Relaxed structures: Sc2AlN3

The amount of C in Sc2AlN3 was varied, by putting it in place of one N atom (site 2 of 4) in cells of 48, 24 and 12 atoms. In each cell the atoms and the lattice relaxed.

Sc2AlN3 (P2/m), relaxed in rSCAN (VASP):
{"group": "P2/m", "cell": {"a": 5.367, "b": 3.088, "c": 7.565, "beta": 90.25}, "sites": [["Al", "2m", 0.3356, 0, 0.3312], ["N", "1c", 0, 0, 0.5], ["N", "1h", 0.5, 0.5, 0.5], ["N", "2m", 0.3412, 0, 0.8285], ["N", "2n", 0.1773, 0.5, 0.1779], ["Sc", "1a", 0, 0, 0], ["Sc", "1e", 0.5, 0.5, 0], ["Sc", "2n", 0.1705, 0.5, 0.6604]]}

C substituting for N (site 2 of 4) in Sc2AlN3 (P2/m), 4.17% C, relaxed in PBE (VASP):
{"group": "C2/m", "cell": {"a": 10.814, "b": 12.462, "c": 9.314, "beta": 125.23}, "sites": [["Al", "4i", 0.2457, 0, 0.6667], ["Al", "4i", 0.2476, 0, 0.3307], ["Al", "8j", 0.2493, 0.249, 0.3323], ["C", "2c", 0, 0, 0.5], ["N", "2d", 0, 0.5, 0.5], ["N", "4h", 0, 0.2506, 0.5], ["N", "4i", 0.0059, 0, 0.1706], ["N", "4i", 0.007, 0.5, 0.172], ["N", "8j", 0.0055, 0.2504, 0.1703], ["N", "8j", 0.2492, 0.3727, 0.5038], ["N", "8j", 0.2495, 0.374, 0.1756], ["N", "8j", 0.2497, 0.3753, 0.8235], ["Sc", "4e", 0.25, 0.25, 0], ["Sc", "4g", 0, 0.1252, 0], ["Sc", "4g", 0, 0.3754, 0], ["Sc", "4i", 0.2496, 0, 0.9996], ["Sc", "8j", 0.0056, 0.3756, 0.3396], ["Sc", "8j", 0.0058, 0.1268, 0.338]]}

C substituting for N (site 2 of 4) in Sc2AlN3 (P2/m), 4.17% C, relaxed in LDA (CP2K):
{"group": "C2/m", "cell": {"a": 10.611, "b": 12.236, "c": 9.142, "beta": 125.22}, "sites": [["Al", "4i", 0.2464, 0, 0.6658], ["Al", "4i", 0.2483, 0, 0.3313], ["Al", "8j", 0.2498, 0.2495, 0.3326], ["C", "2c", 0, 0, 0.5], ["N", "2d", 0, 0.5, 0.5], ["N", "4h", 0, 0.2505, 0.5], ["N", "4i", 0.0056, 0, 0.1706], ["N", "4i", 0.0066, 0.5, 0.1718], ["N", "8j", 0.0054, 0.2504, 0.1703], ["N", "8j", 0.2492, 0.3731, 0.5029], ["N", "8j", 0.2495, 0.374, 0.175], ["N", "8j", 0.2497, 0.3753, 0.8239], ["Sc", "4e", 0.25, 0.25, 0], ["Sc", "4g", 0, 0.1251, 0], ["Sc", "4g", 0, 0.3753, 0], ["Sc", "4i", 0.2497, 0, 0.9992], ["Sc", "8j", 0.005, 0.3755, 0.3389], ["Sc", "8j", 0.0053, 0.1267, 0.3374]]}

C substituting for N (site 2 of 4) in Sc2AlN3 (P2/m), 8.33% C, relaxed in PBE (VASP):
{"group": "C2/m", "cell": {"a": 10.817, "b": 6.238, "c": 9.343, "beta": 125.22}, "sites": [["Al", "4i", 0.2452, 0, 0.6648], ["Al", "4i", 0.2484, 0, 0.3306], ["C", "2c", 0, 0, 0.5], ["N", "2d", 0, 0.5, 0.5], ["N", "4f", 0.25, 0.25, 0.5], ["N", "4i", 0.0063, 0.5, 0.1704], ["N", "4i", 0.0064, 0, 0.1709], ["N", "8j", 0.2494, 0.2476, 0.1749], ["Sc", "4g", 0, 0.2497, 0], ["Sc", "4i", 0.249, 0, 0.9985], ["Sc", "8j", 0.0056, 0.2529, 0.3372]]}

C substituting for N (site 2 of 4) in Sc2AlN3 (P2/m), 8.33% C, relaxed in LDA (CP2K):
{"group": "C2/m", "cell": {"a": 10.614, "b": 6.125, "c": 9.17, "beta": 125.2}, "sites": [["Al", "4i", 0.2458, 0, 0.665], ["Al", "4i", 0.2491, 0, 0.3315], ["C", "2c", 0, 0, 0.5], ["N", "2d", 0, 0.5, 0.5], ["N", "4f", 0.25, 0.25, 0.5], ["N", "4i", 0.0059, 0, 0.1707], ["N", "4i", 0.0063, 0.5, 0.1705], ["N", "8j", 0.2494, 0.2477, 0.1744], ["Sc", "4g", 0, 0.2494, 0], ["Sc", "4i", 0.2491, 0, 0.9985], ["Sc", "8j", 0.0052, 0.2528, 0.3366]]}

C substituting for N (site 2 of 4) in Sc2AlN3 (P2/m), 16.7% C, spin-polarized, relaxed in PBE (VASP):
12
Lattice="0 -3.1239 0 -5.4269 0 -0.0164 -0.0231 0 -7.678" pbc="T T T"
N -4.499 -1.562 -6.364
N -1.887 0 -6.378
Sc -0.997 -1.562 -5.123
Al -3.682 0 -5.13
N -2.725 -1.562 -3.847
C -0.012 0 -3.839
Sc -4.453 -1.562 -2.572
Al -1.768 0 -2.565
N -0.951 -1.562 -1.33
N -3.563 0 -1.316
Sc -2.713 -1.562 -0.008
Sc 0 0 0

C substituting for N (site 2 of 4) in Sc2AlN3 (P2/m), 16.7% C, spin-polarized, relaxed in rSCAN (VASP):
12
Lattice="0 -3.1036 0 -5.3981 0 -0.0214 -0.03 0 -7.6474" pbc="T T T"
N -1.891 0 -6.352
N -4.48 -1.552 -6.34
Sc -0.999 -1.552 -5.104
Al -3.663 0 -5.116
N -2.714 -1.552 -3.834
C -0.015 0 -3.824
Sc -4.429 -1.552 -2.565
Al -1.765 0 -2.552
N -0.949 -1.552 -1.329
N -3.537 0 -1.316
Sc -2.699 -1.552 -0.011
Sc 0 0 0

C substituting for N (site 2 of 4) in Sc2AlN3 (P2/m), 16.7% C, spin-polarized, relaxed in LDA (CP2K):
12
Lattice="0 -3.0693 0 -5.3233 0 -0.0146 -0.0205 0 -7.5318" pbc="T T T"
N -1.846 0 -6.256
N -4.413 -1.535 -6.246
Sc -0.97 -1.535 -5.027
Al -3.603 0 -5.03
N -2.672 -1.535 -3.773
C -0.01 0 -3.766
Sc -4.374 -1.535 -2.519
Al -1.741 0 -2.517
N -0.931 -1.535 -1.301
N -3.498 0 -1.29
Sc -2.662 -1.535 -0.007
Sc 0 0 0
